Relaxed structures: In4Ga12AsSe15

A second As atom was put on Se sites at different distances from the first, in As-doped InGa3Se4. All runs used one cell of 32 atoms, in which the atoms and the lattice relaxed.

In4Ga12AsSe15 (P1), relaxed in r2SCAN+D3(BJ):
32
Lattice="-7.6698 0.0026 0.0016 -3.8363 -0.0055 6.6637 1.9114 15.8941 3.3157" pbc="T T T"
Se -7.671 2.351 2.229
Se -3.836 2.351 2.232
In -0.002 6.758 2.198
Ga -3.837 9.361 2.216
Ga 0 9.371 2.228
In -3.84 6.746 2.281
Ga -5.754 1.243 3.337
Ga -1.919 1.241 3.336
Ga -5.76 14.704 3.322
Ga -1.924 14.704 3.322
As -3.838 5.35 4.448
Se -7.671 10.468 4.394
Se -3.836 10.459 4.384
Se -7.674 5.466 4.489
Ga -5.679 6.432 5.524
Ga -1.997 6.432 5.526
In -5.754 9.061 5.527
In -1.919 9.06 5.529
Se -5.76 13.593 5.539
Se -1.926 13.592 5.538
Se -9.593 2.344 5.557
Se -5.751 2.344 5.556
Ga -7.671 1.245 6.672
Ga -3.838 1.239 6.672
Ga -7.678 14.701 6.651
Ga -3.842 14.7 6.651
Se -9.579 5.424 7.722
Se -5.772 5.428 7.721
Se -5.752 10.447 7.797
Se -9.593 10.453 7.798
Se -7.678 13.595 8.872
Se -3.844 13.591 8.871

In4Ga12AsSe15 (P1), relaxed in rVV10:
32
Lattice="-7.8545 0.0008 0.0021 -3.9291 -0.0063 6.8258 1.9609 15.891 3.3964" pbc="T T T"
Se -7.854 2.397 2.281
Se -3.927 2.394 2.285
In -3.931 6.718 2.35
In -0.003 6.741 2.254
Ga -3.93 9.386 2.275
Ga -0.001 9.407 2.286
Ga -5.892 1.257 3.415
Ga -1.961 1.258 3.413
Ga -5.893 14.665 3.404
Ga -1.964 14.665 3.402
Se -3.93 10.519 4.493
Se -0.003 10.526 4.5
As -3.931 5.276 4.557
Se -7.859 5.425 4.6
Se -9.822 2.382 5.69
Se -5.888 2.381 5.689
Ga -5.805 6.413 5.651
Ga -2.056 6.414 5.653
In -5.894 9.095 5.666
In -1.965 9.096 5.667
Se -5.893 13.527 5.673
Se -1.967 13.527 5.672
Ga -7.855 1.26 6.834
Ga -3.928 1.255 6.835
Ga -7.857 14.662 6.811
Ga -3.929 14.661 6.811
Se -9.811 5.389 7.909
Se -5.91 5.391 7.907
Se -9.824 10.509 7.992
Se -5.893 10.505 7.991
Se -7.858 13.533 9.086
Se -3.931 13.53 9.085

In2Ga6AsSe7 (P1), close pair, relaxed in r2SCAN+D3(BJ):
32
Lattice="-7.6882 0.179 0.0006 -3.8447 0.1562 6.6829 1.5631 15.6996 3.4949" pbc="T T T"
Se -6.103 5.436 1.22
Se -2.281 5.369 1.249
Se -3.657 2.435 2.143
Se -7.522 2.52 2.169
In -0.309 6.671 2.348
Ga -4.155 9.29 2.411
Ga -0.3 9.26 2.369
In -4.186 6.653 2.482
Ga -1.764 1.322 3.283
Ga -5.593 1.479 3.306
Ga -2.076 14.728 3.401
Ga -6.006 14.754 3.442
Se -0.33 10.349 4.536
Se -4.142 10.477 4.528
Se -8.068 5.568 4.647
As -4.377 5.253 4.728
As -5.426 2.707 5.404
Se -9.412 2.596 5.504
In -2.295 8.969 5.647
Se -2.183 13.611 5.635
Ga -2.386 6.321 5.687
Ga -6.121 6.565 5.748
In -6.096 9.163 5.69
Se -6.018 13.659 5.677
Ga -7.391 1.675 6.549
Ga -3.7 1.473 6.604
Ga -4.075 14.739 6.791
Ga -7.926 14.789 6.788
Se -9.871 10.549 7.924
Se -6.07 10.504 7.977
Se -4.079 13.618 9.008
Se -7.909 13.785 9.049

In2Ga6AsSe7 (P1), close pair, relaxed in rVV10:
32
Lattice="-7.8783 0.1376 0.0007 -3.9397 0.1256 6.8487 1.6874 15.7539 3.5578" pbc="T T T"
Se -6.176 5.404 1.223
Se -2.258 5.358 1.237
Se -3.789 2.434 2.216
Se -7.739 2.495 2.231
In -0.249 6.681 2.386
Ga -0.239 9.334 2.407
Ga -4.188 9.357 2.429
In -4.212 6.669 2.495
Ga -1.837 1.304 3.371
Ga -5.766 1.438 3.412
Ga -6.089 14.701 3.521
Ga -2.095 14.685 3.489
Se -4.175 10.54 4.617
Se -0.266 10.465 4.619
Se -8.175 5.52 4.745
As -4.368 5.284 4.792
As -5.635 2.655 5.575
Se -9.692 2.555 5.651
Ga -2.354 6.349 5.806
In -2.255 9.052 5.783
In -6.182 9.218 5.815
Se -2.17 13.536 5.776
Se -6.104 13.574 5.807
Ga -6.176 6.564 5.853
Ga -7.625 1.599 6.733
Ga -3.836 1.432 6.775
Ga -8.062 14.723 6.943
Ga -4.117 14.695 6.94
Se -10.062 10.617 8.111
Se -6.147 10.583 8.154
Se -4.12 13.563 9.221
Se -8.051 13.676 9.25

In2Ga6AsSe7 (P1), middle pair, spin-polarized, relaxed in r2SCAN+D3(BJ):
32
Lattice="-7.7088 -0.0022 0.0002 -3.8545 0.0002 6.6939 1.9313 15.7776 3.3497" pbc="T T T"
Se -7.706 2.32 2.233
Se -3.851 2.322 2.239
In -0.002 6.717 2.218
Ga -0.002 9.32 2.244
In -3.856 6.735 2.277
Ga -3.856 9.395 2.309
Ga -5.779 1.216 3.347
Ga -1.922 1.215 3.347
Ga -5.776 14.559 3.355
Ga -1.918 14.565 3.353
Se -7.711 10.375 4.416
As -3.857 10.423 4.437
Se -7.71 5.418 4.523
As -3.856 5.414 4.489
In -5.729 9.058 5.518
In -1.983 9.059 5.518
Se -9.639 2.316 5.576
Se -5.773 2.32 5.575
Ga -5.736 6.397 5.583
Ga -1.976 6.398 5.583
Se -5.77 13.453 5.58
Se -1.922 13.459 5.579
Ga -7.705 1.227 6.698
Ga -3.852 1.218 6.7
Ga -7.7 14.553 6.697
Ga -3.847 14.559 6.698
Se -9.617 5.39 7.776
Se -5.803 5.39 7.775
Se -9.635 10.345 7.829
Se -5.787 10.346 7.828
Se -7.7 13.463 8.934
Se -3.847 13.463 8.929

In2Ga6AsSe7 (P1), middle pair, spin-polarized, relaxed in rVV10:
32
Lattice="-7.8762 -0.0038 0.0002 -3.9383 0.0033 6.8552 1.9766 15.8089 3.4397" pbc="T T T"
Se -7.873 2.377 2.286
Se -3.934 2.379 2.294
In -3.939 6.718 2.334
In 0 6.701 2.278
Ga 0 9.361 2.305
Ga -3.939 9.43 2.379
Ga -5.905 1.244 3.426
Ga -1.963 1.242 3.426
Ga -5.898 14.565 3.447
Ga -1.954 14.575 3.445
As -3.94 10.521 4.544
Se -0.001 10.45 4.527
As -3.938 5.348 4.592
Se -7.876 5.377 4.635
Se -9.851 2.37 5.707
Se -5.895 2.375 5.706
Ga -5.85 6.383 5.714
Ga -2.027 6.385 5.714
In -5.849 9.094 5.667
In -2.028 9.098 5.667
Se -5.889 13.429 5.724
Se -1.961 13.437 5.722
Ga -3.935 1.248 6.865
Ga -7.872 1.261 6.861
Ga -7.863 14.557 6.868
Ga -3.926 14.567 6.87
Se -9.827 5.352 7.963
Se -5.925 5.355 7.963
Se -9.845 10.422 8.023
Se -5.91 10.423 8.023
Se -7.863 13.446 9.162
Se -3.926 13.446 9.153

In2Ga6AsSe7 (P1), far pair, relaxed in r2SCAN+D3(BJ):
32
Lattice="-7.7025 -0.0042 -0.0069 -3.8453 0.0039 6.7006 1.9366 15.7536 3.3671" pbc="T T T"
Se -7.689 2.315 2.222
Se -3.84 2.32 2.226
In -0.027 6.726 2.249
Ga -3.905 9.38 2.225
In -3.852 6.72 2.272
Ga 0.046 9.342 2.251
Ga -5.763 1.217 3.342
Ga -1.913 1.22 3.344
Ga -5.755 14.532 3.362
Ga -1.898 14.53 3.362
Se -3.847 10.333 4.434
Se -0.016 10.38 4.435
Se -7.693 5.399 4.533
As -3.859 5.4 4.487
Se -9.616 2.313 5.57
Se -5.753 2.324 5.57
Ga -5.728 6.411 5.596
Ga -1.976 6.377 5.576
In -5.801 9.027 5.595
In -1.92 9.032 5.627
Se -5.751 13.434 5.593
Se -1.901 13.433 5.597
Ga -7.681 1.224 6.693
Ga -3.835 1.221 6.701
Ga -7.678 14.534 6.707
Ga -3.825 14.536 6.711
Se -9.621 5.42 7.78
Se -5.789 5.38 7.784
As -9.634 10.351 7.832
Se -5.766 10.352 7.886
Se -7.676 13.44 8.941
Se -3.814 13.433 8.94

In2Ga6AsSe7 (P1), far pair, relaxed in rVV10:
32
Lattice="-7.8876 -0.0067 -0.0046 -3.9398 0.0061 6.862 1.9871 15.7658 3.455" pbc="T T T"
Se -7.878 2.369 2.28
Se -3.936 2.374 2.284
In -3.94 6.695 2.34
In -0.021 6.715 2.304
Ga -4.006 9.411 2.276
Ga 0.061 9.389 2.298
Ga -5.906 1.243 3.424
Ga -1.962 1.246 3.425
Ga -5.89 14.516 3.459
Ga -1.94 14.513 3.456
Se -3.937 10.386 4.542
Se -0.012 10.431 4.543
As -3.947 5.318 4.596
Se -7.878 5.359 4.645
Se -9.854 2.362 5.707
Se -5.892 2.376 5.705
Ga -5.852 6.377 5.726
Ga -2.031 6.358 5.707
In -5.935 9.05 5.731
Se -5.887 13.39 5.741
Se -1.945 13.391 5.748
In -1.963 9.069 5.773
Ga -3.932 1.248 6.867
Ga -7.87 1.252 6.859
Ga -7.86 14.519 6.88
Ga -3.917 14.523 6.882
Se -5.925 5.343 7.975
Se -9.851 5.379 7.971
As -1.976 10.452 8.024
Se -5.907 10.404 8.075
Se -7.862 13.404 9.169
Se -3.902 13.396 9.166

InGa3Se4 (started in P1), relaxed in r2SCAN+D3(BJ):
{"group": "Cm", "cell": {"a": 7.637, "b": 32.583, "c": 3.812, "beta": 119.94}, "sites": [["Ga", "4b", 0.0002, 0.4627, 0.0005], ["Ga", "4b", 0.0007, 0.0373, 0.001], ["Ga", "4b", 0.3357, 0.2944, 0.3354], ["In", "4b", 0.3309, 0.2142, 0.3306], ["Se", "4b", 0.1601, 0.1711, 0.6598], ["Se", "4b", 0.172, 0.3281, 0.6717], ["Se", "4b", 0.3335, 0.4282, 0.3337], ["Se", "4b", 0.3337, 0.0719, 0.3339]]}

InGa3Se4 (P1), relaxed in rVV10:
32
Lattice="-7.81 -0.0002 0.0001 -3.9051 -0.0002 6.7802 1.9529 16.1926 3.3897" pbc="T T T"
In -3.906 6.9 2.245
In -0.001 6.9 2.245
Se -7.809 2.394 2.263
Se -3.904 2.394 2.263
Ga -3.906 9.562 2.275
Ga -0.001 9.562 2.275
Ga -5.857 1.24 3.39
Ga -1.952 1.24 3.39
Ga -5.856 14.952 3.396
Ga -1.951 14.952 3.396
Se -3.906 10.712 4.472
Se -0.001 10.712 4.472
Se -7.811 5.505 4.559
Se -3.906 5.505 4.559
In -5.858 9.293 5.634
In -1.953 9.293 5.634
Se -9.762 2.384 5.651
Se -5.857 2.384 5.651
Ga -5.859 6.631 5.666
Ga -1.954 6.631 5.666
Se -5.856 13.799 5.653
Se -1.951 13.799 5.653
Ga -7.809 1.24 6.787
Ga -3.904 1.24 6.787
Ga -7.808 14.952 6.78
Ga -3.904 14.952 6.78
Se -9.764 5.481 7.863
Se -5.859 5.481 7.863
Se -9.763 10.687 7.948
Se -5.858 10.687 7.948
Se -7.809 13.808 9.04
Se -3.904 13.808 9.04
